Relaxed structures: Zn3P2

In Zn3P2, one Zn atom in 24 (site 1 of 3) was replaced by Ti, W or Ir. All runs used one cell of 40 atoms, in which the atoms and the lattice relaxed.

Zn3P2 (P42/nmc), relaxed in r2SCAN+D3(BJ)-ATM+SOC:
{"group": "P4_2/nmc", "origin": 2, "cell": {"a": 7.999, "c": 11.266}, "sites": [["P", "4c", 0.25, 0.75, 0.5028], ["P", "4d", 0.25, 0.25, 0.0042], ["P", "8f", 0.0035, 0.5035, 0.25], ["Zn", "8g", 0.0027, 0.75, 0.3964], ["Zn", "8g", 0.0322, 0.25, 0.8652], ["Zn", "8g", 0.0326, 0.75, 0.8573]]}

Ti substituting for Zn (site 1 of 3) in Zn3P2 (P42/nmc), 1 in 24, relaxed in r2SCAN:
40
Lattice="8.0543 0 0 0 8.0452 -0.025 0 -0.0355 11.2885" pbc="T T T"
P 2.026 2.043 0.059
P 6.028 2.043 0.059
Zn 1.728 4.048 1.308
Zn 6.326 4.048 1.308
Zn 1.785 8.01 1.253
Zn 6.269 8.01 1.253
Zn 4.027 5.952 1.448
Zn 4.027 1.983 1.688
P 4.027 7.948 2.698
P 0 0.014 2.813
P 4.027 4.02 2.784
P 0 4.101 2.889
Zn 0 2.037 3.94
Zn 0 6.11 4.059
Zn 2.331 7.991 4.344
Zn 5.723 7.991 4.344
Zn 2.303 4.068 4.396
Zn 5.751 4.068 4.396
P 1.992 1.973 5.584
P 6.062 1.973 5.584
P 2.007 6.047 5.678
P 6.047 6.047 5.678
Zn 4.027 2.503 6.643
Zn 0 2.243 6.904
Zn 0 5.786 6.954
Zn 4.027 5.831 6.959
Zn 2.021 0.102 7.295
Zn 6.033 0.102 7.295
P 0 0.028 8.447
P 4.027 -0.013 8.48
P 4.027 3.919 8.513
P 0 3.987 8.476
Zn 1.964 3.864 9.693
Zn 6.091 3.864 9.693
Ti 4.027 6.004 9.783
Zn 0 6.215 9.918
Zn 4.027 1.762 10.027
Zn 0 1.521 10.233
P 2.038 5.976 11.195
P 6.016 5.976 11.195

Ti substituting for Zn (site 1 of 3) in Zn3P2 (P42/nmc), 1 in 24, relaxed in PBEsol:
40
Lattice="8.0044 0 0 0 7.9716 -0.0306 0 -0.0434 11.2106" pbc="T T T"
P 1.998 2.05 0.058
P 6.007 2.05 0.058
Zn 1.8 -0.004 1.294
Zn 6.204 -0.004 1.294
Zn 1.751 4.041 1.317
Zn 6.254 4.041 1.317
Zn 4.002 5.837 1.419
Zn 4.002 1.887 1.631
P 4.002 3.906 2.747
P 4.002 7.802 2.684
P 0 0.105 2.801
P 0 4.138 2.866
Zn 0 2.1 3.97
Zn 0 6.129 4.035
Zn 2.278 3.988 4.343
Zn 5.727 3.988 4.343
Zn 2.271 7.911 4.283
Zn 5.734 7.911 4.283
P 1.995 1.941 5.553
P 6.01 1.941 5.553
P 1.991 5.959 5.619
P 6.014 5.959 5.619
Zn 4.002 2.284 6.745
Zn 0 2.143 6.86
Zn 0 5.692 6.9
Zn 4.002 5.802 6.879
Zn 1.993 0.019 7.207
Zn 6.012 0.019 7.207
P 0 -0.005 8.389
P 4.002 0.038 8.406
P 0 3.902 8.425
P 4.002 3.929 8.427
Zn 1.968 3.877 9.643
Zn 6.037 3.877 9.643
Ti 4.002 5.983 9.704
Zn 0 6.109 9.836
Zn 4.002 1.79 9.981
Zn 0 1.568 10.099
P 2.037 5.958 11.11
P 5.968 5.958 11.11

Ti substituting for Zn (site 1 of 3) in Zn3P2 (P42/nmc), 1 in 24, relaxed in r2SCAN+D3(BJ)-ATM+SOC:
40
Lattice="8.0161 0 0 0 8.0065 -0.0232 0 -0.0331 11.237" pbc="T T T"
P 2.011 2.033 0.066
P 6.005 2.033 0.066
Zn 1.727 4.035 1.307
Zn 6.289 4.035 1.307
Zn 1.781 7.972 1.254
Zn 6.235 7.972 1.254
Zn 4.008 5.923 1.432
Zn 4.008 1.966 1.675
P 4.008 7.902 2.69
P 0 0.017 2.805
P 4.008 3.999 2.767
P 0 4.09 2.878
Zn 0 2.034 3.928
Zn 0 6.085 4.056
Zn 2.306 7.953 4.317
Zn 5.71 7.953 4.317
Zn 2.289 4.048 4.372
Zn 5.728 4.048 4.372
P 1.985 1.969 5.553
P 6.031 1.969 5.553
P 1.999 6.016 5.657
P 6.017 6.016 5.657
Zn 4.008 2.447 6.644
Zn 0 2.225 6.868
Zn 0 5.76 6.934
Zn 4.008 5.802 6.928
Zn 2.012 0.096 7.249
Zn 6.004 0.096 7.249
P 0 0.028 8.403
P 4.008 0.012 8.441
P 0 3.959 8.441
P 4.008 3.902 8.476
Zn 1.957 3.85 9.657
Zn 6.059 3.85 9.657
Ti 4.008 5.988 9.732
Zn 0 6.18 9.865
Zn 4.008 1.768 9.991
Zn 0 1.526 10.175
P 2.024 5.957 11.14
P 5.992 5.957 11.14

W substituting for Zn (site 1 of 3) in Zn3P2 (P42/nmc), 1 in 24, relaxed in r2SCAN:
40
Lattice="8.0184 0 0 0 8.0595 -0.0182 0 -0.0261 11.2739" pbc="T T T"
P 2.024 2.076 0.068
P 5.995 2.076 0.068
Zn 1.733 4.112 1.277
Zn 6.286 4.112 1.277
Zn 1.789 8.032 1.265
Zn 6.229 8.032 1.265
Zn 4.009 5.935 1.489
Zn 4.009 1.969 1.668
P 4.009 7.947 2.703
P 0 0.037 2.82
P 4.009 3.994 2.8
P 0 4.158 2.875
Zn 0 2.077 3.916
Zn 0 6.154 4.087
Zn 2.243 4.095 4.374
Zn 5.776 4.095 4.374
Zn 2.319 7.993 4.359
Zn 5.699 7.993 4.359
P 1.966 1.965 5.578
P 6.053 1.965 5.578
P 2.007 6.057 5.695
P 6.011 6.057 5.695
Zn 4.009 2.644 6.455
Zn 0 2.262 6.937
Zn 0 5.845 6.97
Zn 4.009 5.811 6.979
Zn 2.059 0.165 7.347
Zn 5.96 0.165 7.347
P 0 0.063 8.443
P 4.009 3.819 8.462
P 0 4.039 8.478
P 4.009 7.911 8.577
Zn 1.971 3.819 9.646
Zn 6.047 3.819 9.646
W 4.009 5.874 9.783
Zn 0 6.241 9.882
Zn 4.009 1.752 9.981
Zn 0 1.451 10.304
P 2.06 6.056 11.136
P 5.958 6.056 11.136

W substituting for Zn (site 1 of 3) in Zn3P2 (P42/nmc), 1 in 24, relaxed in PBEsol:
40
Lattice="7.9729 0 0 0 8.0092 -0.0543 0 -0.0767 11.1713" pbc="T T T"
P 1.987 2.069 0.069
P 5.986 2.069 0.069
Zn 1.738 4.105 1.267
Zn 6.235 4.105 1.267
Zn 1.775 7.997 1.258
Zn 6.198 7.997 1.258
Zn 3.986 5.782 1.38
Zn 3.986 1.824 1.587
P 3.986 7.766 2.617
P 3.986 3.847 2.709
P 0 0.148 2.842
P 0 4.247 2.837
Zn 0 2.19 3.925
Zn 0 6.213 4.072
Zn 2.244 4.015 4.292
Zn 5.729 4.015 4.292
Zn 2.294 7.889 4.258
Zn 5.679 7.889 4.258
P 1.978 1.905 5.505
P 5.995 1.905 5.505
P 2.006 5.958 5.608
P 5.967 5.958 5.608
Zn 3.986 2.613 6.418
Zn 0 2.141 6.846
Zn 0 5.756 6.881
Zn 3.986 5.803 6.918
Zn 2.076 0.092 7.239
Zn 5.897 0.092 7.239
P 0 0.004 8.31
P 3.986 3.798 8.404
P 0 3.929 8.36
P 3.986 7.845 8.515
Zn 1.928 3.802 9.604
Zn 6.045 3.802 9.604
W 3.986 5.795 9.673
Zn 0 6.144 9.719
Zn 3.986 1.76 9.906
Zn 0 1.366 10.179
P 2.031 6.012 10.992
P 5.941 6.012 10.992

W substituting for Zn (site 1 of 3) in Zn3P2 (P42/nmc), 1 in 24, relaxed in r2SCAN+D3(BJ)-ATM+SOC:
40
Lattice="7.9854 0 0 0 8.017 -0.0175 0 -0.0251 11.2273" pbc="T T T"
P 2.011 2.061 0.074
P 5.975 2.061 0.074
Zn 1.729 4.093 1.277
Zn 6.257 4.093 1.277
Zn 1.782 7.987 1.268
Zn 6.204 7.987 1.268
Zn 3.993 5.901 1.465
Zn 3.993 1.951 1.659
P 3.993 7.895 2.693
P 0 0.043 2.816
P 3.993 3.972 2.783
P 0 4.145 2.864
Zn 0 2.076 3.909
Zn 0 6.125 4.085
Zn 2.302 7.951 4.333
Zn 5.683 7.951 4.333
Zn 2.231 4.074 4.35
Zn 5.754 4.074 4.35
P 1.96 1.958 5.548
P 6.026 1.958 5.548
P 2.002 6.024 5.675
P 5.984 6.024 5.675
Zn 3.993 2.629 6.433
Zn 0 2.24 6.905
Zn 0 5.819 6.948
Zn 3.993 5.782 6.956
Zn 2.053 0.164 7.303
Zn 5.932 0.164 7.303
P 0 0.06 8.399
P 3.993 3.799 8.432
P 0 4.008 8.438
P 3.993 7.884 8.54
Zn 1.96 3.804 9.614
Zn 6.026 3.804 9.614
W 3.993 5.849 9.746
Zn 0 6.198 9.833
Zn 3.993 1.748 9.949
Zn 0 1.442 10.255
P 2.04 6.028 11.092
P 5.945 6.028 11.092

Ir substituting for Zn (site 1 of 3) in Zn3P2 (P42/nmc), 1 in 24, relaxed in r2SCAN:
40
Lattice="8.0349 0 0 0 8.0457 0.0284 0 0.04 11.1716" pbc="T T T"
P 2.011 2.13 0.075
P 6.023 2.13 0.075
Zn 1.764 8.048 1.244
Zn 6.27 8.048 1.244
Zn 1.732 4.16 1.276
Zn 6.303 4.16 1.276
Zn 4.017 5.925 1.471
Zn 4.017 1.965 1.646
P 4.017 7.924 2.693
P 0 0.11 2.778
P 4.017 3.983 2.785
P 0 4.222 2.872
Zn 0 2.131 3.889
Zn 0 6.208 4.074
Zn 2.312 8.007 4.316
Zn 5.723 8.007 4.316
Zn 2.302 4.085 4.404
Zn 5.733 4.085 4.404
P 1.98 1.954 5.548
P 6.055 1.954 5.548
P 2.025 6.076 5.664
P 6.01 6.076 5.664
Zn 4.017 2.49 6.552
Zn 0 2.224 6.887
Zn 0 5.846 6.897
Zn 4.017 5.879 6.985
Zn 2.087 0.109 7.336
Zn 5.948 0.109 7.336
P 0 0.063 8.387
P 4.017 3.899 8.376
P 0 4.048 8.385
P 4.017 7.923 8.679
Zn 1.987 3.96 9.546
Zn 6.048 3.96 9.546
Ir 4.017 5.859 9.776
Zn 4.017 1.821 9.941
Zn 0 6.225 9.878
Zn 0 1.598 10.146
P 2.069 6.178 11.056
P 5.966 6.178 11.056

Ir substituting for Zn (site 1 of 3) in Zn3P2 (P42/nmc), 1 in 24, relaxed in PBEsol:
40
Lattice="7.9828 0 0 0 7.9997 0.0083 0 0.0123 11.0586" pbc="T T T"
P 1.976 2.135 0.083
P 6.007 2.135 0.083
Zn 1.76 0.023 1.242
Zn 6.223 0.023 1.242
Zn 1.733 4.161 1.277
Zn 6.25 4.161 1.277
Zn 3.991 5.768 1.394
Zn 3.991 1.83 1.559
P 3.991 7.751 2.618
P 3.991 3.834 2.713
P 0 0.227 2.789
P 0 4.317 2.855
Zn 0 2.241 3.902
Zn 0 6.28 4.076
Zn 2.285 7.909 4.231
Zn 5.698 7.909 4.231
Zn 2.278 4.025 4.317
Zn 5.704 4.025 4.317
P 1.983 1.897 5.465
P 5.999 1.897 5.465
P 2.022 5.984 5.593
P 5.961 5.984 5.593
Zn 3.991 2.476 6.476
Zn 0 2.119 6.8
Zn 0 5.784 6.827
Zn 3.991 5.896 6.933
Zn 2.088 0.097 7.239
Zn 5.894 0.097 7.239
P 3.991 3.878 8.284
P 0 3.952 8.28
P 0 7.998 8.29
P 3.991 7.89 8.594
Zn 1.97 3.946 9.474
Zn 6.013 3.946 9.474
Ir 3.991 5.812 9.668
Zn 0 6.108 9.739
Zn 3.991 1.859 9.829
Zn 0 1.564 10.007
P 2.045 6.152 10.93
P 5.938 6.152 10.93

Ir substituting for Zn (site 1 of 3) in Zn3P2 (P42/nmc), 1 in 24, relaxed in r2SCAN+D3(BJ)-ATM+SOC:
40
Lattice="7.9968 0 0 0 8.0106 0.0264 0 0.0372 11.1251" pbc="T T T"
P 1.997 2.12 0.082
P 6 2.12 0.082
Zn 1.758 8.012 1.244
Zn 6.239 8.012 1.244
Zn 1.727 4.147 1.278
Zn 6.27 4.147 1.278
Zn 3.998 5.885 1.449
Zn 3.998 1.943 1.632
P 3.998 7.873 2.675
P 0 0.119 2.772
P 3.998 3.954 2.77
P 0 4.219 2.866
Zn 0 2.135 3.881
Zn 0 6.193 4.075
Zn 2.295 7.965 4.289
Zn 5.701 7.965 4.289
Zn 2.285 4.068 4.379
Zn 5.712 4.068 4.379
P 1.973 1.943 5.516
P 6.024 1.943 5.516
P 2.018 6.044 5.644
P 5.979 6.044 5.644
Zn 3.998 2.48 6.517
Zn 0 2.202 6.853
Zn 0 5.828 6.879
Zn 3.998 5.866 6.964
Zn 2.08 0.119 7.296
Zn 5.917 0.119 7.296
P 0 0.056 8.348
P 3.998 3.878 8.336
P 0 4.017 8.344
P 3.998 7.9 8.64
Zn 1.976 3.934 9.512
Zn 6.021 3.934 9.512
Ir 3.998 5.83 9.73
Zn 0 6.18 9.822
Zn 3.998 1.824 9.902
Zn 0 1.581 10.103
P 2.052 6.149 11.008
P 5.945 6.149 11.008
